Relaxed structures: Rb2CaSnCl6

One point defect at a time was put into Rb2CaSnCl6: Cl vacancy (site 1 of 2); Rb vacancy (site 1 of 2). The perfect cell has 30 atoms. Its lattice was held, and the atoms relaxed.

Rb2CaSnCl6 (R3), relaxed in PBE (GPAW):
{"group": "R3", "cell": {"a": 7.775, "c": 18.775}, "sites": [["Ca", "3a", 0, 0, 0.5052], ["Cl", "9b", 0.0006, 0.4259, 0.2503], ["Cl", "9b", 0.0983, 0.7511, 0.0855], ["Rb", "3a", 0, 0, 0.2697], ["Rb", "3a", 0, 0, 0.769], ["Sn", "3a", 0, 0, 0.0054]]}

A neutral Cl vacancy (site 1 of 2) in Rb2CaSnCl6 (R3), 30-atom cell, spin-polarized, relaxed in PBE (GPAW):
29
Lattice="-7.775 0 0 -3.8875 6.7334 0 0 0 -18.7749" pbc="T T T"
Sn -3.924 6.67 -18.676
Rb -3.837 2.274 -17.153
Cl -7.18 2.172 -16.965
Cl -9.892 5.132 -16.98
Cl -6.04 6.103 -16.912
Ca -7.707 4.409 -15.489
Rb -11.567 6.727 -14.317
Cl -5.425 3.773 -14.009
Cl -9.345 2.935 -13.785
Cl -8.158 6.59 -13.844
Sn -3.956 2.133 -12.281
Cl -6.504 1.327 -11.344
Rb -8.036 4.369 -10.932
Cl -2.571 0.471 -10.281
Cl -3.762 4.291 -10.282
Ca -7.809 0.106 -9.349
Cl -8.157 2.437 -8.003
Cl -9.634 6.311 -7.675
Rb -3.662 2.403 -7.377
Sn -7.363 4.776 -6.478
Cl -5.914 3.05 -4.755
Rb -7.49 0.133 -4.686
Cl -3.076 0.186 -4.655
Cl -2.304 3.884 -4.417
Ca -3.879 2.292 -3.005
Rb -7.838 4.465 -2.048
Cl -5.688 0.578 -1.794
Cl -1.826 1.624 -1.269
Cl -4.63 4.268 -1.219

A neutral Rb vacancy (site 1 of 2) in Rb2CaSnCl6 (R3), 30-atom cell, spin-polarized, relaxed in PBE (GPAW):
29
Lattice="-7.775 0 0 -3.8875 6.7334 0 0 0 -18.7749" pbc="T T T"
Sn 0 0 -18.566
Cl -7.213 2.394 -17.138
Cl -9.871 5.05 -17.138
Cl -6.242 6.024 -17.138
Rb -3.888 2.244 -16.901
Ca -7.775 4.489 -15.466
Cl -4.382 0.086 -13.914
Cl -1.771 2.896 -13.914
Cl -5.51 3.752 -13.914
Sn -3.888 2.244 -12.465
Cl -2.332 0.758 -10.852
Cl -5.952 1.641 -10.852
Cl -3.378 4.334 -10.852
Rb -7.775 4.489 -10.743
Ca 0 0 -9.429
Cl -8.273 2.238 -7.946
Cl -5.577 5.183 -7.946
Cl -9.475 6.046 -7.946
Rb -3.888 2.244 -7.65
Sn -7.775 4.489 -6.22
Cl -3.333 0.082 -4.692
Cl -6.037 2.846 -4.692
Cl -2.292 3.806 -4.692
Rb 0 0 -4.261
Ca -3.888 2.244 -3.046
Cl -5.564 0.664 -1.527
Cl -1.681 1.583 -1.527
Cl -4.418 4.486 -1.527
Rb -7.775 4.489 -1.148
